Relaxed structures: Hf2RuGe2

One point defect at a time was put into Hf2RuGe2: Ru vacancy; Hf-on-Ru antisite; Hf vacancy. The perfect cell has 30 atoms. Its lattice was held, and the atoms relaxed.

A neutral Ru vacancy in Hf2RuGe2 (P4/mbm), 30-atom cell, relaxed in r2SCAN:
{"group": "P4/m", "cell": {"a": 6.419, "c": 12.386}, "sites": [["Ge", "4j", 0.1303, 0.3543, 0], ["Ge", "8l", 0.1373, 0.3623, 0.3323], ["Hf", "4k", 0.1728, 0.6715, 0.5], ["Hf", "8l", 0.1771, 0.6691, 0.1645], ["Ru", "1c", 0.5, 0.5, 0], ["Ru", "2g", 0, 0, 0.321], ["Ru", "2h", 0.5, 0.5, 0.3336]]}

A neutral Ru vacancy in Hf2RuGe2 (P4/mbm), 30-atom cell, relaxed in PBEsol:
{"group": "P4/m", "cell": {"a": 6.394, "c": 12.276}, "sites": [["Ge", "4j", 0.1298, 0.3522, 0], ["Ge", "8l", 0.1375, 0.3618, 0.3325], ["Hf", "4k", 0.1719, 0.6714, 0.5], ["Hf", "8l", 0.1767, 0.6683, 0.1648], ["Ru", "1c", 0.5, 0.5, 0], ["Ru", "2g", 0, 0, 0.322], ["Ru", "2h", 0.5, 0.5, 0.3336]]}

A neutral Hf-on-Ru antisite in Hf2RuGe2 (P4/mbm), 30-atom cell, relaxed in r2SCAN:
{"group": "P4/m", "cell": {"a": 6.419, "c": 12.386}, "sites": [["Ge", "4j", 0.1428, 0.3726, 0], ["Ge", "8l", 0.1367, 0.3632, 0.3336], ["Hf", "1a", 0, 0, 0], ["Hf", "4k", 0.1724, 0.6718, 0.5], ["Hf", "8l", 0.179, 0.6691, 0.1677], ["Ru", "1c", 0.5, 0.5, 0], ["Ru", "2g", 0, 0, 0.314], ["Ru", "2h", 0.5, 0.5, 0.3385]]}

A neutral Hf-on-Ru antisite in Hf2RuGe2 (P4/mbm), 30-atom cell, relaxed in PBEsol:
{"group": "P4/m", "cell": {"a": 6.394, "c": 12.276}, "sites": [["Ge", "4j", 0.1427, 0.3725, 0], ["Ge", "8l", 0.137, 0.3627, 0.3334], ["Hf", "1a", 0, 0, 0], ["Hf", "4k", 0.1715, 0.6715, 0.5], ["Hf", "8l", 0.178, 0.6686, 0.1672], ["Ru", "1c", 0.5, 0.5, 0], ["Ru", "2g", 0, 0, 0.3129], ["Ru", "2h", 0.5, 0.5, 0.3378]]}

A neutral Hf vacancy in Hf2RuGe2 (P4/mbm), 30-atom cell, relaxed in r2SCAN:
{"group": "Amm2", "cell": {"a": 12.386, "b": 9.078, "c": 9.078}, "sites": [["Ge", "2b", 0.5, 0, 0.1432], ["Ge", "2b", 0.5, 0, 0.8694], ["Ge", "4c", 0.1519, 0, 0.8427], ["Ge", "4c", 0.166, 0, 0.1292], ["Ge", "4e", 0.5, 0.1381, 0.4996], ["Ge", "8f", 0.161, 0.1341, 0.5102], ["Hf", "2a", 0, 0, 0.3277], ["Hf", "4c", 0.3261, 0, 0.3297], ["Hf", "4c", 0.3358, 0, 0.6756], ["Hf", "4d", 0, 0.1709, 0.9944], ["Hf", "8f", 0.329, 0.173, 0.9962], ["Ru", "4e", 0.5, 0.2475, 0.7514], ["Ru", "8f", 0.1818, 0.2431, 0.254]]}

A neutral Hf vacancy in Hf2RuGe2 (P4/mbm), 30-atom cell, relaxed in PBEsol:
{"group": "Amm2", "cell": {"a": 12.276, "b": 9.042, "c": 9.042}, "sites": [["Ge", "2b", 0.5, 0, 0.144], ["Ge", "2b", 0.5, 0, 0.8694], ["Ge", "4c", 0.1504, 0, 0.8405], ["Ge", "4c", 0.1659, 0, 0.1285], ["Ge", "4e", 0.5, 0.1382, 0.4994], ["Ge", "8f", 0.1608, 0.1344, 0.5108], ["Hf", "2a", 0, 0, 0.3277], ["Hf", "4c", 0.3257, 0, 0.3303], ["Hf", "4c", 0.3358, 0, 0.6754], ["Hf", "4d", 0, 0.1705, 0.9955], ["Hf", "8f", 0.329, 0.1726, 0.9961], ["Ru", "4e", 0.5, 0.2475, 0.7512], ["Ru", "8f", 0.181, 0.2429, 0.2544]]}
